Relaxed structures: MgCuAl2

The amount of Li in MgCuAl2 was varied, by putting it in place of one Cu atom in cells of 32 and 16 atoms. In each cell the atoms and the lattice relaxed.

MgCuAl2 (Cmcm), relaxed in r2SCAN (VASP):
{"group": "Cmcm", "cell": {"a": 3.994, "b": 9.22, "c": 7.029}, "sites": [["Al", "8f", 0, 0.355, 0.5553], ["Cu", "4c", 0, 0.2191, 0.25], ["Mg", "4c", 0, 0.0654, 0.75]]}

Li substituting for Cu in MgCuAl2 (Cmcm), 12.5% Li, relaxed in r2SCAN (VASP):
{"group": "Fmm2", "cell": {"a": 7.997, "b": 14.133, "c": 18.487}, "sites": [["Al", "8c", 0, 0.097, 0.053], ["Al", "8c", 0, 0.0971, 0.5522], ["Al", "8c", 0, 0.1531, 0.6974], ["Al", "8c", 0, 0.1562, 0.196], ["Al", "16e", 0.2425, 0.0988, 0.8034], ["Al", "16e", 0.249, 0.1526, 0.9479], ["Cu", "4a", 0, 0, 0.7642], ["Cu", "8b", 0.25, 0.25, 0.2346], ["Cu", "8c", 0, 0.2497, 0.4853], ["Cu", "8d", 0.2495, 0, 0.0152], ["Li", "4a", 0, 0, 0.264], ["Mg", "4a", 0, 0, 0.4083], ["Mg", "4a", 0, 0, 0.9084], ["Mg", "8b", 0.25, 0.25, 0.0921], ["Mg", "8c", 0, 0.2449, 0.3423], ["Mg", "8d", 0.2452, 0, 0.6567]]}

Li substituting for Cu in MgCuAl2 (Cmcm), 12.5% Li, relaxed in PBEsol (VASP):
{"group": "Fmm2", "cell": {"a": 7.976, "b": 14.173, "c": 18.509}, "sites": [["Al", "8c", 0, 0.0972, 0.9476], ["Al", "8c", 0, 0.0973, 0.447], ["Al", "8c", 0, 0.153, 0.8029], ["Al", "8c", 0, 0.1557, 0.3039], ["Al", "16e", 0.2428, 0.0989, 0.6965], ["Al", "16e", 0.2489, 0.1524, 0.5523], ["Cu", "4a", 0, 0, 0.7363], ["Cu", "8b", 0.25, 0.25, 0.2649], ["Cu", "8c", 0, 0.2496, 0.0143], ["Cu", "8d", 0.2495, 0, 0.4854], ["Li", "4a", 0, 0, 0.236], ["Mg", "4a", 0, 0, 0.0922], ["Mg", "4a", 0, 0, 0.5921], ["Mg", "8b", 0.25, 0.25, 0.4074], ["Mg", "8c", 0, 0.2456, 0.1572], ["Mg", "8d", 0.2457, 0, 0.8437]]}

Li substituting for Cu in MgCuAl2 (Cmcm), 25% Li, relaxed in r2SCAN (VASP):
16
Lattice="-2.0117 4.6172 0 6.0629 4.6292 0 4.0373 0.006 -7.0732" pbc="T T T"
Al 3.979 3.31 -6.696
Al 8.141 3.305 -6.696
Cu 2.029 2.584 -5.305
Li 6.059 2.59 -5.305
Mg 1.989 5.227 -5.305
Mg 6.11 5.234 -5.305
Al 3.979 3.31 -3.914
Al 6.129 7.922 -3.914
Al 2.03 1.351 -3.137
Al 4.035 5.943 -3.091
Mg 6.061 4.015 -1.844
Cu 2.026 6.651 -1.76
Cu 6.063 6.657 -1.776
Mg 2.024 4.009 -1.692
Al -0.002 5.937 -0.445
Al 4.056 5.974 -0.4

Li substituting for Cu in MgCuAl2 (Cmcm), 25% Li, relaxed in PBEsol (VASP):
16
Lattice="-2.0035 4.6178 0 6.0399 4.6306 0 4.0217 0.0064 -7.1052" pbc="T T T"
Al 3.967 3.312 -6.729
Al 8.106 3.307 -6.727
Cu 2.023 2.574 -5.329
Li 6.034 2.578 -5.329
Mg 1.984 5.218 -5.329
Mg 6.086 5.221 -5.329
Al 3.967 3.312 -3.928
Al 6.103 7.925 -3.931
Al 2.023 1.347 -3.152
Al 4.02 5.948 -3.11
Mg 6.038 4.028 -1.84
Cu 2.018 6.663 -1.767
Cu 6.04 6.67 -1.785
Mg 2.016 4.022 -1.713
Al -0.002 5.942 -0.443
Al 4.042 5.972 -0.401
